Computed properties of MnIrPt4Al2 (R-3m)

MnIrPt4Al2 was derived from MnRuPt4Al2 (R-3m; itself made from MnAu2Al by substitution) by replacing Ru by Ir.

The geometry is from PBEsol (VASP, 500 eV cutoff) under symmetry constraints. Single-point runs followed with r2SCAN (VASP). Values from the machine-learned potential PET-OMat-S follow a separate relaxation.

Computing times, on virtual CPUs of a shared server
Method | k-points | One run
PBEsol (VASP) | 9×9×9 | 3.5 min on 6 CPUs
r2SCAN (VASP) | 9×9×9 | 8.2 min on 8 CPUs
PET-OMat-S | n/a | under 1 s on 1 CPU
One run is the wall time to compute the 8-atom cell from scratch, at fixed geometry with those k-points, plus any analysis of its bands, orbitals and charges, which differs between methods.

A machine-learned potential finds that this structure, once disturbed, distorts and gains at least 90 meV per atom. The density of states is a broadened average over interpolated bands, and can be 20% or more from the value at the Fermi level itself. The formation energy's elemental references include antiferromagnetic fcc Mn. The spins were started parallel, and another order may lie lower.

Property | Method and value
Formation energy (eV/atom) | PBEsol gives −0.482, PET-OMat-S gives −0.520
Spin moment per atom (μB) | PBEsol gives 0.52, r2SCAN gives 0.54
Volume per atom (Å³) | PBEsol gives 14.52, PET-OMat-S gives 15.05
Density of states at E_F (states/eV per atom) | PBEsol gives 0.60, r2SCAN gives 0.53

It has no band gap in PBEsol, and the states at the Fermi level are mainly Pt d and Ir d.

At 0 K, PET-OMat-S finds it unstable against strain.

{"space_group": "R-3m (No. 166, hexagonal axes)", "abc_angstrom": [4.287, 4.287, 21.899], "angles": [90, 90, 120], "sites": [["Al", "6c", 0, 0, 0.2596], ["Mn", "3b", 0, 0, 0.5], ["Ir", "3a", 0, 0, 0], ["Pt", "6c", 0, 0, 0.3877], ["Pt", "6c", 0, 0, 0.1277]]}